Relaxed structures: Ti3Cu4Si2

One point defect at a time was put into Ti3Cu4Si2: Ti vacancy; Ti-on-Cu antisite (9-fold site); Ti-on-Cu antisite (12-fold site). The perfect cell has 27 atoms. Its lattice was held, and the atoms relaxed.

Ti3Cu4Si2 (P-62m), relaxed in PBEsol:
{"group": "P-62m", "cell": {"a": 6.036, "c": 3.795}, "sites": [["Cu", "1b", 0, 0, 0.5], ["Cu", "3f", 0, 0.7526, 0], ["Si", "2c", "1/3", "2/3", 0], ["Ti", "3g", 0, 0.417, 0.5]]}

A neutral Ti vacancy in Ti3Cu4Si2 (P-62m), 27-atom cell, relaxed in r2SCAN:
26
Lattice="6.0611 0 3.8194 -3.0306 5.2491 3.8194 -3.0306 -5.2491 3.8194" pbc="T T T"
Cu -0.769 -1.285 1.909
Cu 1.498 0.024 1.909
Cu -0.752 1.302 1.913
Ti -1.774 -3.064 3.836
Ti 1.226 -2.123 3.811
Ti -2.556 0.022 3.788
Cu -0.026 0.044 3.833
Ti 3.541 0.005 3.836
Ti 1.259 2.224 3.788
Ti -1.773 3.07 3.831
Si -3.094 -1.737 5.674
Cu -0.788 -1.289 5.683
Cu 1.51 0.038 5.683
Si -3.021 1.765 5.738
Si 3.051 1.811 5.674
Si -0.019 3.499 5.738
Si 0.043 -3.46 5.759
Si 2.975 -1.768 5.759
Cu -4.558 0.038 5.789
Cu -0.732 1.268 5.83
Cu 2.246 3.966 5.789
Cu 3.02 -5.23 7.645
Cu 0.183 -0.318 7.637
Ti -2.469 -0.003 7.647
Ti 1.237 2.136 7.647
Cu -0.723 1.252 9.446

A neutral Ti vacancy in Ti3Cu4Si2 (P-62m), 27-atom cell, relaxed in PBEsol:
26
Lattice="6.0359 0 3.795 -3.0179 5.2272 3.795 -3.0179 -5.2272 3.795" pbc="T T T"
Cu -0.774 -1.281 1.898
Cu 1.496 0.03 1.898
Cu -0.749 1.297 1.901
Ti -1.757 -3.055 3.816
Ti 1.222 -2.117 3.785
Ti -2.541 0.031 3.756
Cu -0.025 0.044 3.804
Ti 3.524 -0.006 3.816
Ti 1.244 2.216 3.756
Ti -1.768 3.063 3.809
Si -3.093 -1.726 5.625
Cu -0.792 -1.279 5.64
Cu 1.504 0.047 5.64
Si 3.041 1.815 5.625
Si 0.056 -3.437 5.738
Si 2.948 -1.766 5.738
Si -3.006 1.758 5.7
Si -0.02 3.482 5.7
Cu -4.541 0.043 5.757
Cu -0.727 1.259 5.798
Cu 2.233 3.955 5.757
Cu 3.006 -5.206 7.602
Cu 0.197 -0.342 7.586
Ti -2.45 -0.003 7.599
Ti 1.227 2.12 7.599
Cu -0.715 1.239 9.381

A neutral Ti-on-Cu antisite (9-fold site) in Ti3Cu4Si2 (P-62m), 27-atom cell, relaxed in r2SCAN:
{"group": "R3m", "cell": {"a": 10.498, "c": 11.458}, "sites": [["Cu", "3a", 0, 0, 0.3344], ["Cu", "3a", 0, 0, 0.6657], ["Cu", "9b", 0.1644, 0.0822, 0.5017], ["Cu", "9b", 0.1661, 0.083, 0.8278], ["Cu", "9b", 0.1662, 0.0831, 0.1691], ["Si", "18c", 0.001, 0.3353, 0.1669], ["Ti", "3a", 0, 0, 0.9985], ["Ti", "9b", 0.0435, 0.5218, 0.6679], ["Ti", "9b", 0.0483, 0.5241, 0.3358], ["Ti", "9b", 0.0561, 0.5281, 0.9975]]}

A neutral Ti-on-Cu antisite (9-fold site) in Ti3Cu4Si2 (P-62m), 27-atom cell, relaxed in PBEsol:
{"group": "R3m", "cell": {"a": 10.454, "c": 11.385}, "sites": [["Cu", "3a", 0, 0, 0.3348], ["Cu", "3a", 0, 0, 0.6652], ["Cu", "9b", 0.1645, 0.0823, 0.5014], ["Cu", "9b", 0.1657, 0.0828, 0.8276], ["Cu", "9b", 0.166, 0.083, 0.1699], ["Si", "18c", 0.0009, 0.3352, 0.1669], ["Ti", "3a", 0, 0, 0.9989], ["Ti", "9b", 0.0459, 0.5229, 0.6678], ["Ti", "9b", 0.0493, 0.5247, 0.3357], ["Ti", "9b", 0.0567, 0.5284, 0.9975]]}

A neutral Ti-on-Cu antisite (12-fold site) in Ti3Cu4Si2 (P-62m), 27-atom cell, relaxed in r2SCAN:
27
Lattice="6.0611 0 3.8194 -3.0306 5.2491 3.8194 -3.0306 -5.2491 3.8194" pbc="T T T"
Cu -0.729 -1.346 1.907
Cu 1.53 -0.041 1.907
Ti -0.677 1.173 1.852
Ti -1.748 -2.995 3.815
Ti 1.285 -2.225 3.839
Ti -2.541 0.05 3.792
Ti 3.468 0.016 3.815
Ti 1.227 2.225 3.792
Ti -1.728 2.993 3.778
Cu -2.973 5.15 3.753
Cu 0.035 -0.061 3.859
Si -0.02 -3.484 5.742
Si -3.022 -1.688 5.713
Si 3.027 -1.725 5.742
Cu -0.75 1.298 5.714
Si -3.024 1.734 5.737
Si 2.973 1.773 5.713
Si 0.01 3.486 5.737
Cu 2.271 -3.933 5.802
Cu -0.745 -1.28 5.773
Cu 1.481 0.005 5.773
Ti 1.248 -2.162 7.668
Ti -2.562 0.014 7.669
Cu -0.033 0.057 7.662
Ti 1.269 2.226 7.669
Cu -0.777 -1.289 9.505
Cu 1.504 0.029 9.505

A neutral Ti-on-Cu antisite (12-fold site) in Ti3Cu4Si2 (P-62m), 27-atom cell, relaxed in PBEsol:
27
Lattice="6.0359 0 3.795 -3.0179 5.2272 3.795 -3.0179 -5.2272 3.795" pbc="T T T"
Ti -0.678 1.174 1.837
Cu -0.727 -1.338 1.897
Cu 1.522 -0.04 1.897
Cu -2.959 5.125 3.735
Ti -1.741 -2.994 3.793
Ti 1.279 -2.216 3.814
Cu 0.034 -0.06 3.829
Ti 3.463 0.011 3.793
Ti -2.522 0.051 3.763
Ti 1.217 2.21 3.763
Ti -1.72 2.979 3.753
Si -0.017 -3.47 5.708
Si -3.01 -1.679 5.674
Si 3.014 -1.721 5.708
Cu -0.74 -1.274 5.735
Cu 1.473 0.004 5.735
Cu -0.745 1.29 5.673
Si -3.01 1.727 5.7
Si 2.959 1.767 5.674
Si 0.009 3.47 5.7
Cu 2.262 -3.919 5.774
Ti 1.236 -2.141 7.62
Ti -2.549 0.014 7.62
Cu -0.037 0.064 7.612
Ti 1.263 2.215 7.62
Cu -0.774 -1.28 9.442
Cu 1.496 0.031 9.442
